Relaxed structures: InAlTe2

In InAlTe2, every Te atom was replaced by S or Se. Each began in the structure of InAlTe2, and the atoms and the lattice relaxed within its symmetry.

InAlTe2 (R-3m), relaxed in TM (VASP):
{"group": "R-3m", "cell": {"a": 4.07, "c": 22.86}, "sites": [["Al", "3b", 0, 0, 0.5], ["In", "3a", 0, 0, 0], ["Te", "6c", 0, 0, 0.2341]]}

InAlTe2 (R-3m), relaxed in optB88-vdW (SIESTA):
{"group": "R-3m", "cell": {"a": 4.201, "c": 23.672}, "sites": [["Al", "3b", 0, 0, 0.5], ["In", "3a", 0, 0, 0], ["Te", "6c", 0, 0, 0.2327]]}

InAlS2 (R-3m), unstable to distortion according to a learned potential, relaxed in PBEsol (VASP):
{"group": "R-3m", "cell": {"a": 3.516, "c": 22.221}, "sites": [["Al", "3b", 0, 0, 0.5], ["In", "3a", 0, 0, 0], ["S", "6c", 0, 0, 0.2261]]}

InAlS2 (R-3m), unstable to distortion according to a learned potential, relaxed in optB88-vdW (SIESTA):
{"group": "R-3m", "cell": {"a": 3.615, "c": 22.633}, "sites": [["Al", "3b", 0, 0, 0.5], ["In", "3a", 0, 0, 0], ["S", "6c", 0, 0, 0.2256]]}

InAlSe2 (R-3m), relaxed in PBEsol (VASP) (doubtful: two programs disagree under PBEsol):
{"group": "R-3m", "cell": {"a": 3.721, "c": 22.837}, "sites": [["Al", "3b", 0, 0, 0.5], ["In", "3a", 0, 0, 0], ["Se", "6c", 0, 0, 0.2285]]}

InAlSe2 (R-3m), relaxed in TM (VASP):
{"group": "R-3m", "cell": {"a": 3.691, "c": 23.145}, "sites": [["Al", "3b", 0, 0, 0.5], ["In", "3a", 0, 0, 0], ["Se", "6c", 0, 0, 0.2277]]}

InAlSe2 (R-3m), relaxed in optB88-vdW (SIESTA):
{"group": "R-3m", "cell": {"a": 3.826, "c": 23.433}, "sites": [["Al", "3b", 0, 0, 0.5], ["In", "3a", 0, 0, 0], ["Se", "6c", 0, 0, 0.2274]]}
